Relaxed structures: Ga2Al3Sb5

One point defect at a time was put into Ga2Al3Sb5: Al-on-Ga antisite; Al-on-Sb antisite (next to 4 Al); Sb vacancy (next to 1 Al and 3 Ga). The perfect cell has 30 atoms. Its lattice was held, and the atoms relaxed.

A neutral Al-on-Ga antisite in Ga2Al3Sb5 (Imm2), 30-atom cell, relaxed in r2SCAN (VASP):
30
Lattice="-4.3633 0 -6.1583 -8.7265 0 6.1583 2.1816 10.8987 3.0791" pbc="T T T"
Sb -4.365 2.188 -4.623
Al -6.546 2.193 -3.081
Ga -2.185 6.53 -3.073
Sb -6.545 -0.001 -1.549
Sb -2.183 0.002 -1.547
Sb -6.547 4.37 -1.526
Sb -2.18 4.369 -1.527
Sb -2.179 8.711 -1.548
Al -8.726 0.006 -0.006
Al -4.364 0.001 -0.004
Ga -8.73 4.365 0.003
Ga -4.361 4.367 -0.001
Ga -0.003 4.365 0.009
Al -4.359 8.705 -0.006
Al -0.001 8.708 0
Sb -8.724 2.192 1.534
Sb -4.364 2.192 1.533
Sb -8.737 6.528 1.546
Sb -4.353 6.528 1.546
Sb 0.001 6.528 1.554
Al -10.907 2.193 3.075
Al -6.544 2.19 3.078
Al -6.545 6.531 3.082
Ga -2.177 6.53 3.084
Sb -6.548 4.36 4.637
Sb -6.546 8.719 4.615
Sb -2.182 8.709 4.613
Al -8.725 0.001 6.15
Al -4.365 8.706 6.154
Sb -4.361 10.897 7.689

A neutral Al-on-Ga antisite in Ga2Al3Sb5 (Imm2), 30-atom cell, relaxed in PBEsol (VASP):
30
Lattice="-4.3523 0 -6.1382 -8.7046 0 6.1382 2.1761 10.8676 3.0691" pbc="T T T"
Sb -4.354 2.186 -4.61
Al -6.529 2.19 -3.07
Ga -2.181 6.509 -3.066
Sb -2.178 0.002 -1.542
Sb -6.529 4.362 -1.518
Sb -2.175 4.359 -1.52
Sb -2.174 8.682 -1.546
Al -8.704 0.007 -0.005
Al -4.353 0.001 -0.003
Ga -8.705 4.354 0.002
Ga -4.349 4.356 -0.001
Ga -0.003 4.354 0.007
Al -4.348 8.679 -0.007
Al -0.002 8.681 0
Sb -8.702 2.189 1.528
Sb -4.352 2.189 1.527
Sb -8.718 6.505 1.543
Sb -4.34 6.506 1.542
Sb -4.352 10.866 1.525
Sb 0 6.506 1.551
Al -10.88 2.189 3.064
Al -6.527 2.185 3.068
Al -6.529 6.511 3.071
Ga -2.172 6.51 3.071
Sb -6.531 4.348 4.628
Sb -6.53 8.694 4.601
Sb -2.176 8.68 4.596
Al -8.704 0.001 6.131
Al -4.354 8.679 6.135
Sb -4.35 10.865 7.663

A neutral Al-on-Sb antisite (next to 4 Al) in Ga2Al3Sb5 (Imm2), 30-atom cell, relaxed in r2SCAN (VASP):
30
Lattice="-4.3633 0 -6.1583 -8.7265 0 6.1583 2.1816 10.8987 3.0791" pbc="T T T"
Sb -4.34 2.146 -4.622
Al -6.552 2.182 -3.104
Ga -2.183 6.562 -3.052
Al -2.185 2.139 -2.98
Sb -6.562 0 -1.553
Al -2.175 0 -1.554
Sb -6.545 4.361 -1.537
Sb -2.176 4.387 -1.529
Sb -2.158 8.753 -1.543
Al -4.326 0 -0.102
Al -8.734 0 0.02
Ga -0.001 4.337 0.027
Ga -8.726 4.365 0.014
Ga -4.367 4.37 0.003
Al -4.37 8.716 -0.025
Al -0.003 8.76 0.099
Sb -4.36 2.17 1.494
Sb -4.364 6.538 1.542
Sb -8.745 2.19 1.558
Sb -8.725 6.533 1.557
Sb 0.006 6.512 1.55
Al -6.541 2.188 3.066
Ga -6.545 6.534 3.093
Ga -2.185 6.529 3.082
Sb -6.524 0 4.603
Sb -6.544 4.366 4.636
Sb -6.563 8.709 4.637
Sb -2.179 8.728 4.573
Al -8.774 0 6.073
Al -4.36 8.711 6.145

A neutral Al-on-Sb antisite (next to 4 Al) in Ga2Al3Sb5 (Imm2), 30-atom cell, relaxed in PBEsol (VASP):
30
Lattice="-4.3523 0 -6.1382 -8.7046 0 6.1382 2.1761 10.8676 3.0691" pbc="T T T"
Sb -4.322 2.139 -4.608
Al -6.535 2.177 -3.098
Al -2.18 2.133 -2.963
Ga -2.179 6.547 -3.043
Sb -10.858 0 -1.549
Sb -6.548 0 -1.548
Al -2.17 0 -1.547
Sb -6.529 4.351 -1.531
Sb -2.171 4.381 -1.524
Sb -2.146 8.729 -1.539
Al -4.312 0 -0.107
Al -8.711 0 0.027
Ga -0.003 4.321 0.026
Ga -8.703 4.354 0.013
Ga -4.356 4.36 0.001
Al -4.359 8.691 -0.029
Al -0.003 8.735 0.106
Sb -4.351 2.165 1.483
Sb -4.353 6.517 1.538
Sb 0.005 6.486 1.545
Sb -8.727 2.19 1.555
Sb -8.704 6.511 1.556
Al -6.524 2.185 3.057
Ga -6.527 6.514 3.083
Ga -2.18 6.508 3.07
Sb -6.528 4.357 4.625
Sb -6.551 8.678 4.624
Sb -2.175 8.702 4.552
Al -8.754 0 6.049
Al -4.348 8.683 6.126

A neutral Sb vacancy (next to 1 Al and 3 Ga) in Ga2Al3Sb5 (Imm2), 30-atom cell, relaxed in r2SCAN (VASP):
29
Lattice="-4.3633 0 -6.1583 -8.7265 0 6.1583 2.1816 10.8987 3.0791" pbc="T T T"
Sb -4.366 2.352 -4.679
Al -6.546 2.249 -3.102
Sb -6.482 4.556 -1.734
Sb -6.602 0.027 -1.545
Sb -2.178 4.265 -1.486
Sb -2.208 8.695 -1.466
Ga -8.654 4.369 -0.098
Al -4.396 0.044 -0.019
Al -0.017 0.04 0.01
Ga -4.431 4.439 -0.048
Al -4.488 8.739 -0.036
Ga 0.039 4.866 0.081
Al -0.239 8.014 0.373
Sb -8.713 2.185 1.508
Sb -4.376 2.256 1.501
Sb -8.636 6.504 1.511
Sb -4.315 6.585 1.518
Sb -0.027 10.652 1.518
Sb -8.739 10.875 1.543
Ga -1.891 6.773 2.706
Al -10.915 2.045 3.049
Al -6.551 2.178 3.08
Ga -6.456 6.544 3.127
Al -6.598 10.818 3.151
Ga -10.574 6.471 3.303
Sb -2.27 8.735 4.546
Sb -6.524 4.383 4.631
Sb -6.75 8.604 4.78
Al -4.447 8.692 6.132

A neutral Sb vacancy (next to 1 Al and 3 Ga) in Ga2Al3Sb5 (Imm2), 30-atom cell, relaxed in PBEsol (VASP):
29
Lattice="-4.3523 0 -6.1382 -8.7046 0 6.1382 2.1761 10.8676 3.0691" pbc="T T T"
Sb -4.351 2.38 -4.68
Al -6.525 2.249 -3.097
Sb -6.462 4.566 -1.748
Sb -6.585 0.03 -1.541
Sb -2.168 4.241 -1.467
Sb -2.191 8.669 -1.444
Ga -8.624 4.37 -0.108
Ga -4.427 4.44 -0.052
Al -4.375 0.046 -0.028
Al -0.017 0.047 0.013
Al -4.487 8.714 -0.042
Ga 0.038 4.908 0.081
Al -0.268 7.887 0.418
Sb -8.688 2.191 1.497
Sb -4.361 2.259 1.488
Sb -8.603 6.487 1.511
Sb -4.294 6.57 1.524
Sb -0.018 10.576 1.494
Sb -8.71 10.839 1.539
Ga -1.857 6.761 2.672
Al -10.886 2.02 3.038
Al -6.532 2.171 3.071
Ga -6.436 6.539 3.13
Al -6.578 10.781 3.153
Ga -10.555 6.448 3.29
Sb -2.275 8.701 4.516
Sb -6.512 4.375 4.621
Sb -6.776 8.579 4.79
Al -4.453 8.664 6.104
